Relaxed structures: Na2LiScCl6

One point defect at a time was put into Na2LiScCl6: Na vacancy (site 2 of 2); Sc vacancy; Li-on-Sc antisite. The perfect cell has 40 atoms. Its lattice was held, and the atoms relaxed.

Na2LiScCl6 (R3), relaxed in r2SCAN:
{"group": "R3", "cell": {"a": 6.719, "c": 17.67}, "sites": [["Cl", "9b", 0.0028, 0.3871, 0.4421], ["Cl", "9b", 0.0569, 0.7059, 0.2782], ["Li", "3a", 0, 0, 0.2095], ["Na", "3a", 0, 0, 0.0008], ["Na", "3a", 0, 0, 0.4941], ["Sc", "3a", 0, 0, 0.6984]]}

Na2LiScCl6 (R3), relaxed in PBEsol:
{"group": "R3", "cell": {"a": 6.695, "c": 17.428}, "sites": [["Cl", "9b", 0.0018, 0.3923, 0.4436], ["Cl", "9b", 0.0617, 0.7122, 0.279], ["Li", "3a", 0, 0, 0.2069], ["Na", "3a", 0, 0, 0.4919], ["Na", "3a", 0, 0, 0.9979], ["Sc", "3a", 0, 0, 0.6989]]}

A neutral Na vacancy (site 2 of 2) in Na2LiScCl6 (R3), 40-atom cell, spin-polarized, relaxed in r2SCAN:
{"group": "R3", "cell": {"a": 13.437, "c": 17.67}, "sites": [["Cl", "9b", 0.008, 0.6957, 0.945], ["Cl", "9b", 0.0085, 0.1957, 0.9449], ["Cl", "9b", 0.0172, 0.1596, 0.6128], ["Cl", "9b", 0.0259, 0.358, 0.109], ["Cl", "9b", 0.0266, 0.86, 0.1087], ["Cl", "9b", 0.1385, 0.6695, 0.11], ["Cl", "9b", 0.1631, 0.1391, 0.7745], ["Cl", "9b", 0.1753, 0.0295, 0.2786], ["Li", "3a", 0, 0, 0.2098], ["Li", "9b", 0.0069, 0.5023, 0.2081], ["Na", "3a", 0, 0, 0.9987], ["Na", "9b", 0.0003, 0.5008, 0.4944], ["Na", "9b", 0.0031, 0.5028, 0.0017], ["Sc", "3a", 0, 0, 0.6927], ["Sc", "9b", 0.1664, 0.8326, 0.0326]]}

A neutral Na vacancy (site 2 of 2) in Na2LiScCl6 (R3), 40-atom cell, spin-polarized, relaxed in PBEsol:
{"group": "R3", "cell": {"a": 13.39, "c": 17.428}, "sites": [["Cl", "9b", 0.007, 0.6977, 0.9454], ["Cl", "9b", 0.0081, 0.1982, 0.9457], ["Cl", "9b", 0.0222, 0.1614, 0.6147], ["Cl", "9b", 0.0286, 0.8627, 0.1097], ["Cl", "9b", 0.0293, 0.3608, 0.1107], ["Cl", "9b", 0.1344, 0.6682, 0.1109], ["Cl", "9b", 0.164, 0.135, 0.7772], ["Cl", "9b", 0.1749, 0.0321, 0.2789], ["Li", "3a", 0, 0, 0.2073], ["Li", "9b", 0.0057, 0.5015, 0.2057], ["Na", "3a", 0, 0, 0.9954], ["Na", "9b", 0.0011, 0.5015, 0.4914], ["Na", "9b", 0.0025, 0.5019, 0.9985], ["Sc", "3a", 0, 0, 0.6938], ["Sc", "9b", 0.166, 0.8318, 0.033]]}

A neutral Sc vacancy in Na2LiScCl6 (R3), 40-atom cell, spin-polarized, relaxed in r2SCAN:
{"group": "R3", "cell": {"a": 13.437, "c": 17.67}, "sites": [["Cl", "9b", 0.0052, 0.3041, 0.4442], ["Cl", "9b", 0.0069, 0.1931, 0.9447], ["Cl", "9b", 0.015, 0.6462, 0.6062], ["Cl", "9b", 0.0279, 0.8565, 0.7456], ["Cl", "9b", 0.0342, 0.8638, 0.1085], ["Cl", "9b", 0.039, 0.1729, 0.6203], ["Cl", "9b", 0.1425, 0.6696, 0.1091], ["Cl", "9b", 0.1727, 0.0184, 0.2797], ["Li", "3a", 0, 0, 0.2161], ["Li", "9b", 0.1634, 0.8292, 0.5534], ["Na", "3a", 0, 0, 0.0023], ["Na", "3a", 0, 0, 0.5125], ["Na", "9b", 0.1658, 0.3491, 0.8275], ["Na", "9b", 0.1678, 0.8221, 0.3367], ["Sc", "9b", 0.1644, 0.3368, 0.0321]]}

A neutral Sc vacancy in Na2LiScCl6 (R3), 40-atom cell, spin-polarized, relaxed in PBEsol:
{"group": "R3", "cell": {"a": 13.39, "c": 17.428}, "sites": [["Cl", "9b", 0.0051, 0.1957, 0.9462], ["Cl", "9b", 0.0059, 0.3008, 0.4466], ["Cl", "9b", 0.0184, 0.6465, 0.6069], ["Cl", "9b", 0.0243, 0.8548, 0.7468], ["Cl", "9b", 0.0378, 0.8681, 0.1106], ["Cl", "9b", 0.043, 0.1733, 0.6215], ["Cl", "9b", 0.1389, 0.669, 0.1106], ["Cl", "9b", 0.1719, 0.0206, 0.281], ["Li", "3a", 0, 0, 0.2124], ["Li", "9b", 0.001, 0.505, 0.2157], ["Na", "3a", 0, 0, 0.511], ["Na", "3a", 0, 0, 0.9992], ["Na", "9b", 0.1662, 0.3503, 0.8253], ["Na", "9b", 0.1682, 0.8223, 0.3336], ["Sc", "9b", 0.164, 0.3365, 0.0326]]}

A neutral Li-on-Sc antisite in Na2LiScCl6 (R3), 40-atom cell, relaxed in r2SCAN:
40
Lattice="-6.7185 3.8789 -5.8899 6.7185 3.8789 -5.8899 0 -7.7579 -5.8899" pbc="T T T"
Na -0.013 3.907 -14.67
Cl 2.098 0.111 -13.805
Cl -1.403 1.841 -13.768
Li 0.226 0.665 -12.665
Cl -1.58 -1.201 -12.315
Na 3.295 1.806 -11.948
Na 0.146 -3.844 -11.501
Cl 1.407 5.494 -10.965
Cl 4.743 -0.184 -10.871
Cl -2.51 -4.106 -10.805
Cl -5.642 -1.71 -10.803
Cl 0.842 1.813 -10.798
Cl 4.253 -4.024 -10.741
Cl -2.129 4.272 -10.747
Cl 1.348 -1.706 -10.628
Cl -2.426 -0.457 -10.617
Li 0.103 3.722 -9.898
Li 3.449 -1.912 -9.618
Li -3.757 -2.465 -9.546
Na 0.171 -0.044 -8.878
Na 3.202 -5.809 -8.811
Na 3.427 5.715 -8.765
Cl -3.914 0.036 -8.134
Cl -0.711 -5.818 -7.888
Cl -1.203 -2.259 -7.855
Cl 5.406 2.282 -7.86
Cl 2.612 0.154 -7.809
Cl -1.197 2.314 -7.808
Cl -4.568 3.537 -7.831
Cl 2.115 -3.641 -7.689
Cl 2.044 3.671 -7.711
Sc -0.01 -3.888 -6.478
Sc -3.256 1.892 -6.54
Sc 3.378 2.015 -6.455
Na 3.35 -1.757 -6.032
Cl -2.177 0.212 -5.035
Cl 0.857 -2.073 -4.913
Cl 1.384 1.646 -4.927
Li -0.04 -0.069 -3.789
Na 0.02 -0.053 -0.108

A neutral Li-on-Sc antisite in Na2LiScCl6 (R3), 40-atom cell, relaxed in PBEsol:
40
Lattice="-6.6949 3.8653 -5.8094 6.6949 3.8653 -5.8094 0 -7.7306 -5.8094" pbc="T T T"
Na -0.059 3.847 -14.456
Cl 2.07 0.137 -13.649
Cl -1.382 1.729 -13.627
Li 0.196 0.484 -12.407
Cl -1.699 -1.132 -11.989
Na 3.252 1.762 -11.735
Na 0.2 -3.804 -11.252
Cl 1.437 5.437 -10.853
Cl 4.743 -0.236 -10.761
Cl 4.168 -3.971 -10.667
Cl -5.607 -1.696 -10.706
Cl 0.777 1.831 -10.665
Cl -2.465 -4.106 -10.622
Cl 1.366 -1.586 -10.595
Cl -2.071 4.313 -10.623
Cl -2.586 -0.395 -10.215
Li 0.14 3.704 -9.647
Li -3.747 -2.478 -9.467
Li 3.409 -1.897 -9.455
Na 3.222 -5.756 -8.661
Na 0.173 -0.041 -8.739
Na 3.432 5.692 -8.553
Cl -3.875 0.086 -8.072
Cl -0.644 -5.8 -7.843
Cl -1.225 -2.272 -7.772
Cl 2.673 0.123 -7.758
Cl 5.383 2.302 -7.803
Cl 2.074 -3.548 -7.679
Cl -1.192 2.349 -7.724
Cl -4.54 3.527 -7.733
Cl 2.002 3.61 -7.658
Sc 0.003 -3.869 -6.422
Sc -3.208 1.937 -6.428
Sc 3.375 1.992 -6.397
Na 3.403 -1.769 -5.928
Cl -2.143 0.215 -5.007
Cl 0.851 -2.082 -4.86
Cl 1.405 1.592 -4.899
Li -0.025 -0.076 -3.729
Na 0.008 -0.07 -0.08
